Trigonal Cu8S7Se from first principles

This crystal was derived from Zn8S7Se (P3m1; itself made from ZnS by substitution) by replacing Zn by Cu.

How was it computed?
The geometry is from LDA (GPAW, 550 eV cutoff) under symmetry constraints. Values from the machine-learned potential SevenNet-l3i5 follow a separate relaxation.

Computing times, on virtual CPUs of a shared server
Method | k-points | One run
LDA (GPAW) | 10×10×2 | 4.5 min on 8 CPUs
SevenNet-l3i5 | n/a | 1.1 s on 1 CPU
One run is the wall time to compute the 16-atom cell from scratch, at fixed geometry with those k-points, plus any analysis of its bands, orbitals and charges, which differs between methods.

The density of states is a broadened average over interpolated bands, and can be 20% or more from the value at the Fermi level itself. The formation energy's elemental references include the S8 molecule.

Where are the atoms?
The crystal is trigonal (P3m1). Its primitive cell in POSCAR format:
Cu8S7Se
1.0
0 1.7936 -3.1066
0 1.7936 3.1066
24.0031 0 0
S Cu Se
7 8 1
Direct
0 0 0.5951
0.6667 0.3333 0.9655
0.6667 0.3333 0.3486
0.3333 0.6667 0.8416
0.3333 0.6667 0.4729
0.6667 0.3333 0.7177
0 0 0.088
0.3333 0.6667 0.7496
0.3333 0.6667 0.1179
0 0 0.996
0.6667 0.3333 0.8738
0.6667 0.3333 0.2581
0.3333 0.6667 0.3811
0 0 0.5034
0.6667 0.3333 0.6263
0.3333 0.6667 0.2148

What does the calculation predict?
Property | Method and value
Formation energy (eV/atom) | LDA gives −0.273, SevenNet-l3i5 gives −0.184
Volume per atom (Å³) | LDA gives 16.72, SevenNet-l3i5 gives 17.93
Bulk modulus (GPa) | SevenNet-l3i5 gives 95
Density of states within 0.4 eV of E_F (states/eV per atom) | LDA gives 0.71

It has no band gap in LDA, and the states at the Fermi level are mainly Cu d and S p.

What is known of its stability?
At 0 K, SevenNet-l3i5 finds no imaginary vibration in a supercell of 64 atoms.